Relaxed structures: Y2ScRh3Ni3In3

Biaxial strain was applied to Y2ScRh3Ni3In3 in the (010) plane. Positive strain is tensile. Indices refer to the conventional cell of the ordered crystal (Imm2). On the cubic axes of the simpler crystal in which Y and Sc aren't told apart, (010) is of the type {110}. The atoms and the rest of the lattice relaxed, so that the only stress is the imposed one.

Y2ScRh3Ni3In3 (Imm2), relaxed in r2SCAN+rVV10:
{"group": "Imm2", "cell": {"a": 4.602, "b": 13.831, "c": 6.335}, "sites": [["In", "2a", 0, 0, 0.5031], ["In", "4d", 0, 0.3309, 0.4982], ["Ni", "2b", 0, 0.5, 0.7324], ["Ni", "4d", 0, 0.1594, 0.7622], ["Rh", "2b", 0, 0.5, 0.2668], ["Rh", "4d", 0, 0.1602, 0.2387], ["Sc", "2a", 0, 0, 0.0007], ["Y", "4d", 0, 0.335, 0.9994]]}

Y2ScRh3Ni3In3 (Imm2), relaxed in HSE06:
{"group": "Imm2", "cell": {"a": 4.663, "b": 14.029, "c": 6.237}, "sites": [["In", "2b", 0, 0.5, 0.4974], ["In", "4d", 0, 0.1684, 0.5015], ["Ni", "2a", 0, 0, 0.2648], ["Ni", "4d", 0, 0.3413, 0.2394], ["Rh", "2a", 0, 0, 0.7352], ["Rh", "4d", 0, 0.3402, 0.7601], ["Sc", "2b", 0, 0.5, 0.9994], ["Y", "4d", 0, 0.1659, 0.0006]]}

Y2ScRh3Ni3In3 (Imm2), relaxed in HSE12s:
{"group": "Imm2", "cell": {"a": 4.661, "b": 14.027, "c": 6.221}, "sites": [["In", "2a", 0, 0, 0.5024], ["In", "4d", 0, 0.3321, 0.4985], ["Ni", "2b", 0, 0.5, 0.7358], ["Ni", "4d", 0, 0.1585, 0.7606], ["Rh", "2b", 0, 0.5, 0.2639], ["Rh", "4d", 0, 0.1597, 0.2401], ["Sc", "2a", 0, 0, 0.0005], ["Y", "4d", 0, 0.3338, 0.9995]]}

Y2ScRh3Ni3In3 (Imm2), -0.5% biaxial strain in the (010) plane, relaxed in r2SCAN:
{"group": "Imm2", "cell": {"a": 4.59, "b": 13.943, "c": 6.348}, "sites": [["In", "2a", 0, 0, 0.5025], ["In", "4d", 0, 0.3313, 0.4977], ["Ni", "2b", 0, 0.5, 0.7333], ["Ni", "4d", 0, 0.1586, 0.7629], ["Rh", "2b", 0, 0.5, 0.2664], ["Rh", "4d", 0, 0.1598, 0.2385], ["Sc", "2a", 0, 0, 0.0009], ["Y", "4d", 0, 0.3347, 0.9994]]}

Y2ScRh3Ni3In3 (Imm2), -0.5% biaxial strain in the (010) plane, relaxed in PBEsol:
{"group": "Imm2", "cell": {"a": 4.548, "b": 13.798, "c": 6.335}, "sites": [["In", "2a", 0, 0, 0.5025], ["In", "4d", 0, 0.3307, 0.4977], ["Ni", "2b", 0, 0.5, 0.7329], ["Ni", "4d", 0, 0.1593, 0.7625], ["Rh", "2b", 0, 0.5, 0.2665], ["Rh", "4d", 0, 0.1603, 0.2389], ["Sc", "2a", 0, 0, 0.0008], ["Y", "4d", 0, 0.3351, 0.9995]]}

Y2ScRh3Ni3In3 (Imm2), -0.5% biaxial strain in the (010) plane, relaxed in r2SCAN+rVV10:
{"group": "Imm2", "cell": {"a": 4.579, "b": 13.899, "c": 6.303}, "sites": [["In", "2a", 0, 0, 0.5025], ["In", "4d", 0, 0.3311, 0.4978], ["Ni", "2b", 0, 0.5, 0.7336], ["Ni", "4d", 0, 0.159, 0.7622], ["Rh", "2b", 0, 0.5, 0.2665], ["Rh", "4d", 0, 0.16, 0.2389], ["Sc", "2a", 0, 0, 0.0009], ["Y", "4d", 0, 0.3347, 0.9994]]}

Y2ScRh3Ni3In3 (Imm2), -0.5% biaxial strain in the (010) plane, relaxed in HSE06:
{"group": "Imm2", "cell": {"a": 4.641, "b": 14.086, "c": 6.206}, "sites": [["In", "2a", 0, 0, 0.5022], ["In", "4d", 0, 0.3318, 0.498], ["Ni", "2b", 0, 0.5, 0.7363], ["Ni", "4d", 0, 0.1583, 0.7606], ["Rh", "2b", 0, 0.5, 0.2644], ["Rh", "4d", 0, 0.1596, 0.2402], ["Sc", "2a", 0, 0, 0.0006], ["Y", "4d", 0, 0.3338, 0.9994]]}

Y2ScRh3Ni3In3 (Imm2), -0.5% biaxial strain in the (010) plane, relaxed in HSE12s:
{"group": "Imm2", "cell": {"a": 4.637, "b": 14.083, "c": 6.19}, "sites": [["In", "2a", 0, 0, 0.5019], ["In", "4d", 0, 0.3323, 0.4981], ["Ni", "2b", 0, 0.5, 0.7369], ["Ni", "4d", 0, 0.1582, 0.7607], ["Rh", "2b", 0, 0.5, 0.2635], ["Rh", "4d", 0, 0.1596, 0.2403], ["Sc", "2a", 0, 0, 0.0005], ["Y", "4d", 0, 0.3335, 0.9995]]}

Y2ScRh3Ni3In3 (Imm2), +0.5% biaxial strain in the (010) plane, relaxed in r2SCAN:
{"group": "Imm2", "cell": {"a": 4.636, "b": 13.8, "c": 6.412}, "sites": [["In", "2a", 0, 0, 0.5037], ["In", "4d", 0, 0.3309, 0.4987], ["Ni", "2b", 0, 0.5, 0.731], ["Ni", "4d", 0, 0.1594, 0.7626], ["Rh", "2b", 0, 0.5, 0.267], ["Rh", "4d", 0, 0.1601, 0.2382], ["Sc", "2a", 0, 0, 0.0007], ["Y", "4d", 0, 0.3352, 0.9993]]}

Y2ScRh3Ni3In3 (Imm2), +0.5% biaxial strain in the (010) plane, relaxed in PBEsol:
{"group": "Imm2", "cell": {"a": 4.593, "b": 13.656, "c": 6.399}, "sites": [["In", "2a", 0, 0, 0.5037], ["In", "4d", 0, 0.3305, 0.4988], ["Ni", "2b", 0, 0.5, 0.7307], ["Ni", "4d", 0, 0.16, 0.7624], ["Rh", "2b", 0, 0.5, 0.2671], ["Rh", "4d", 0, 0.1606, 0.2385], ["Sc", "2a", 0, 0, 0.0005], ["Y", "4d", 0, 0.3356, 0.9994]]}

Y2ScRh3Ni3In3 (Imm2), +0.5% biaxial strain in the (010) plane, relaxed in r2SCAN+rVV10:
{"group": "Imm2", "cell": {"a": 4.625, "b": 13.762, "c": 6.367}, "sites": [["In", "2b", 0, 0.5, 0.4964], ["In", "4d", 0, 0.1692, 0.5013], ["Ni", "2a", 0, 0, 0.2687], ["Ni", "4d", 0, 0.3403, 0.2379], ["Rh", "2a", 0, 0, 0.7329], ["Rh", "4d", 0, 0.3397, 0.7615], ["Sc", "2b", 0, 0.5, 0.9994], ["Y", "4d", 0, 0.1647, 0.0006]]}

Y2ScRh3Ni3In3 (Imm2), +0.5% biaxial strain in the (010) plane, relaxed in HSE06:
{"group": "Imm2", "cell": {"a": 4.687, "b": 13.971, "c": 6.268}, "sites": [["In", "2a", 0, 0, 0.5032], ["In", "4d", 0, 0.3314, 0.4989], ["Ni", "2b", 0, 0.5, 0.7339], ["Ni", "4d", 0, 0.1591, 0.7607], ["Rh", "2b", 0, 0.5, 0.2653], ["Rh", "4d", 0, 0.1599, 0.2395], ["Sc", "2a", 0, 0, 0.0006], ["Y", "4d", 0, 0.3344, 0.9994]]}

Y2ScRh3Ni3In3 (Imm2), +0.5% biaxial strain in the (010) plane, relaxed in HSE12s:
{"group": "Imm2", "cell": {"a": 4.684, "b": 13.972, "c": 6.252}, "sites": [["In", "2a", 0, 0, 0.5029], ["In", "4d", 0, 0.3319, 0.4989], ["Ni", "2b", 0, 0.5, 0.7345], ["Ni", "4d", 0, 0.1589, 0.7607], ["Rh", "2b", 0, 0.5, 0.2645], ["Rh", "4d", 0, 0.1599, 0.2398], ["Sc", "2a", 0, 0, 0.0005], ["Y", "4d", 0, 0.3341, 0.9995]]}

Y2ScRh3Ni3In3 (Imm2), +1% biaxial strain in the (010) plane, relaxed in r2SCAN:
{"group": "Imm2", "cell": {"a": 4.659, "b": 13.729, "c": 6.444}, "sites": [["In", "2a", 0, 0, 0.5043], ["In", "4d", 0, 0.3308, 0.4992], ["Ni", "2b", 0, 0.5, 0.7297], ["Ni", "4d", 0, 0.1598, 0.7625], ["Rh", "2b", 0, 0.5, 0.2674], ["Rh", "4d", 0, 0.1603, 0.2381], ["Sc", "2a", 0, 0, 0.0006], ["Y", "4d", 0, 0.3355, 0.9993]]}

Y2ScRh3Ni3In3 (Imm2), +1% biaxial strain in the (010) plane, relaxed in PBEsol:
{"group": "Imm2", "cell": {"a": 4.616, "b": 13.587, "c": 6.431}, "sites": [["In", "2a", 0, 0, 0.5044], ["In", "4d", 0, 0.3303, 0.4993], ["Ni", "2b", 0, 0.5, 0.7295], ["Ni", "4d", 0, 0.1604, 0.7622], ["Rh", "2b", 0, 0.5, 0.2674], ["Rh", "4d", 0, 0.1606, 0.2384], ["Sc", "2a", 0, 0, 0.0004], ["Y", "4d", 0, 0.3359, 0.9993]]}

Y2ScRh3Ni3In3 (Imm2), +1% biaxial strain in the (010) plane, relaxed in r2SCAN+rVV10:
{"group": "Imm2", "cell": {"a": 4.648, "b": 13.693, "c": 6.399}, "sites": [["In", "2a", 0, 0, 0.5043], ["In", "4d", 0, 0.3306, 0.4992], ["Ni", "2b", 0, 0.5, 0.7301], ["Ni", "4d", 0, 0.1601, 0.762], ["Rh", "2b", 0, 0.5, 0.2674], ["Rh", "4d", 0, 0.1604, 0.2384], ["Sc", "2a", 0, 0, 0.0005], ["Y", "4d", 0, 0.3355, 0.9993]]}

Y2ScRh3Ni3In3 (Imm2), +1% biaxial strain in the (010) plane, relaxed in HSE06:
{"group": "Imm2", "cell": {"a": 4.71, "b": 13.911, "c": 6.299}, "sites": [["In", "2a", 0, 0, 0.5037], ["In", "4d", 0, 0.3312, 0.4992], ["Ni", "2b", 0, 0.5, 0.7326], ["Ni", "4d", 0, 0.1594, 0.7609], ["Rh", "2b", 0, 0.5, 0.2658], ["Rh", "4d", 0, 0.16, 0.2391], ["Sc", "2a", 0, 0, 0.0006], ["Y", "4d", 0, 0.3347, 0.9994]]}

Y2ScRh3Ni3In3 (Imm2), +1% biaxial strain in the (010) plane, relaxed in HSE12s:
{"group": "Imm2", "cell": {"a": 4.707, "b": 13.914, "c": 6.283}, "sites": [["In", "2a", 0, 0, 0.5034], ["In", "4d", 0, 0.3317, 0.4993], ["Ni", "2b", 0, 0.5, 0.7331], ["Ni", "4d", 0, 0.1592, 0.7608], ["Rh", "2b", 0, 0.5, 0.265], ["Rh", "4d", 0, 0.16, 0.2394], ["Sc", "2a", 0, 0, 0.0005], ["Y", "4d", 0, 0.3344, 0.9994]]}

Y2ScRh3Ni3In3 (Imm2), +1% biaxial strain in the (010) plane, other dimensions held, relaxed in r2SCAN:
{"group": "Imm2", "cell": {"a": 4.659, "b": 13.872, "c": 6.444}, "sites": [["In", "2a", 0, 0, 0.5037], ["In", "4d", 0, 0.3311, 0.4986], ["Ni", "2b", 0, 0.5, 0.7304], ["Ni", "4d", 0, 0.1589, 0.7634], ["Rh", "2b", 0, 0.5, 0.2671], ["Rh", "4d", 0, 0.1599, 0.2377], ["Sc", "2a", 0, 0, 0.0008], ["Y", "4d", 0, 0.3352, 0.9993]]}

Y2ScRh3Ni3In3 (Imm2), +1% biaxial strain in the (010) plane, other dimensions held, relaxed in PBEsol:
{"group": "Imm2", "cell": {"a": 4.616, "b": 13.727, "c": 6.431}, "sites": [["In", "2a", 0, 0, 0.5038], ["In", "4d", 0, 0.3305, 0.4987], ["Ni", "2b", 0, 0.5, 0.7301], ["Ni", "4d", 0, 0.1597, 0.763], ["Rh", "2b", 0, 0.5, 0.2672], ["Rh", "4d", 0, 0.1604, 0.2381], ["Sc", "2a", 0, 0, 0.0006], ["Y", "4d", 0, 0.3356, 0.9993]]}

Y2ScRh3Ni3In3 (Imm2), +1% biaxial strain in the (010) plane, other dimensions held, relaxed in r2SCAN+rVV10:
{"group": "Imm2", "cell": {"a": 4.648, "b": 13.83, "c": 6.399}, "sites": [["In", "2a", 0, 0, 0.5037], ["In", "4d", 0, 0.3309, 0.4987], ["Ni", "2b", 0, 0.5, 0.7307], ["Ni", "4d", 0, 0.1593, 0.7628], ["Rh", "2b", 0, 0.5, 0.2672], ["Rh", "4d", 0, 0.1601, 0.238], ["Sc", "2a", 0, 0, 0.0007], ["Y", "4d", 0, 0.3352, 0.9993]]}

Y2ScRh3Ni3In3 (Imm2), +1% biaxial strain in the (010) plane, other dimensions held, relaxed in HSE06:
{"group": "Imm2", "cell": {"a": 4.71, "b": 14.029, "c": 6.299}, "sites": [["In", "2a", 0, 0, 0.5032], ["In", "4d", 0, 0.3315, 0.4989], ["Ni", "2b", 0, 0.5, 0.7333], ["Ni", "4d", 0, 0.1587, 0.7614], ["Rh", "2b", 0, 0.5, 0.2654], ["Rh", "4d", 0, 0.1597, 0.2391], ["Sc", "2a", 0, 0, 0.0006], ["Y", "4d", 0, 0.3344, 0.9994]]}

Y2ScRh3Ni3In3 (Imm2), +1% biaxial strain in the (010) plane, other dimensions held, relaxed in HSE12s:
{"group": "Imm2", "cell": {"a": 4.707, "b": 14.028, "c": 6.283}, "sites": [["In", "2a", 0, 0, 0.503], ["In", "4d", 0, 0.3321, 0.4989], ["Ni", "2b", 0, 0.5, 0.734], ["Ni", "4d", 0, 0.1585, 0.7613], ["Rh", "2b", 0, 0.5, 0.2645], ["Rh", "4d", 0, 0.1596, 0.2393], ["Sc", "2a", 0, 0, 0.0006], ["Y", "4d", 0, 0.334, 0.9994]]}
